Relaxed structures: ScCuSi

Films of ScCuSi with (10-10) faces were cut to different thicknesses. Each has the bulk's composition, and bare surfaces. Indices refer to the conventional cell of the ordered crystal (P-62m). The in-plane lattice was held at the bulk's, and all atoms relaxed.

The (10-10) surface of ScCuSi (P-62m), 5.5 Å film, relaxed in PBEsol:
9
Lattice="6.3275 0 0 0 3.9104 0 0 0 17.7224" pbc="T T F"
Sc 1.762 1.955 6.576
Si 0.012 0 6.961
Cu 4.007 0 7.635
Cu 1.633 0 8.861
Si 3.095 1.955 8.861
Sc 5.857 1.955 8.861
Cu 4.007 0 10.088
Si 0.012 0 10.761
Sc 1.762 1.955 11.146

The (10-10) surface of ScCuSi (P-62m), 11.0 Å film, relaxed in PBEsol:
18
Lattice="6.3275 0 0 0 3.9104 0 0 0 23.2032" pbc="T T F"
Sc 1.846 1.955 6.606
Si 0.07 0 6.904
Cu 4.058 0 7.768
Sc 5.872 1.955 8.723
Cu 1.631 0 8.852
Si 3.137 1.955 8.925
Cu 3.858 0 10.272
Si 6.272 0 10.631
Sc 1.73 1.955 11.246
Sc 4.894 1.955 11.957
Si 3.108 0 12.572
Cu 0.694 0 12.931
Si 6.301 1.955 14.278
Cu 4.795 0 14.351
Sc 2.708 1.955 14.481
Cu 0.894 0 15.435
Si 3.234 0 16.299
Sc 5.01 1.955 16.597

The (10-10) surface of ScCuSi (P-62m), 16.4 Å film, relaxed in PBEsol:
27
Lattice="6.3275 0 0 0 3.9104 0 0 0 28.684" pbc="T T F"
Sc 1.854 1.955 6.595
Si 0.083 0 6.902
Cu 4.077 0 7.757
Sc 5.886 1.955 8.729
Cu 1.644 0 8.848
Si 3.149 1.955 8.907
Cu 3.889 0 10.251
Si 6.291 0 10.645
Sc 1.747 1.955 11.23
Sc 4.937 1.955 11.967
Si 3.131 0 12.526
Cu 0.724 0 13.004
Cu 4.77 0 14.342
Sc 2.697 1.955 14.342
Si 6.295 1.955 14.342
Cu 0.724 0 15.68
Si 3.131 0 16.158
Sc 4.937 1.955 16.717
Sc 1.747 1.955 17.454
Si 6.291 0 18.039
Cu 3.889 0 18.433
Cu 1.644 0 19.836
Si 3.149 1.955 19.777
Sc 5.886 1.955 19.955
Cu 4.077 0 20.927
Si 0.083 0 21.782
Sc 1.854 1.955 22.089

The (10-10) surface of ScCuSi (P-62m), 21.9 Å film, relaxed in PBEsol:
36
Lattice="6.3275 0 0 0 3.9104 0 0 0 34.1648" pbc="T T F"
Sc 1.863 1.955 6.597
Si 0.091 0 6.904
Cu 4.085 0 7.759
Sc 5.895 1.955 8.729
Cu 1.652 0 8.851
Si 3.157 1.955 8.91
Cu 3.895 0 10.253
Si 6.298 0 10.645
Sc 1.752 1.955 11.233
Sc 4.939 1.955 11.963
Si 3.137 0 12.528
Cu 0.73 0 13
Cu 4.776 0 14.341
Sc 2.704 1.955 14.349
Si 6.303 1.955 14.331
Cu 0.744 0 15.662
Si 3.142 0 16.172
Sc 4.947 1.955 16.698
Sc 1.783 1.955 17.467
Si 6.306 0 17.993
Cu 3.908 0 18.502
Cu 1.612 0 19.823
Si 3.14 1.955 19.834
Sc 5.868 1.955 19.815
Cu 3.894 0 21.165
Si 6.301 0 21.636
Sc 1.776 1.955 22.202
Sc 4.916 1.955 22.931
Si 3.134 0 23.52
Cu 0.731 0 23.912
Cu 4.815 0 25.314
Si 6.321 1.955 25.255
Sc 2.731 1.955 25.436
Cu 0.921 0 26.406
Si 3.255 0 27.261
Sc 5.027 1.955 27.568
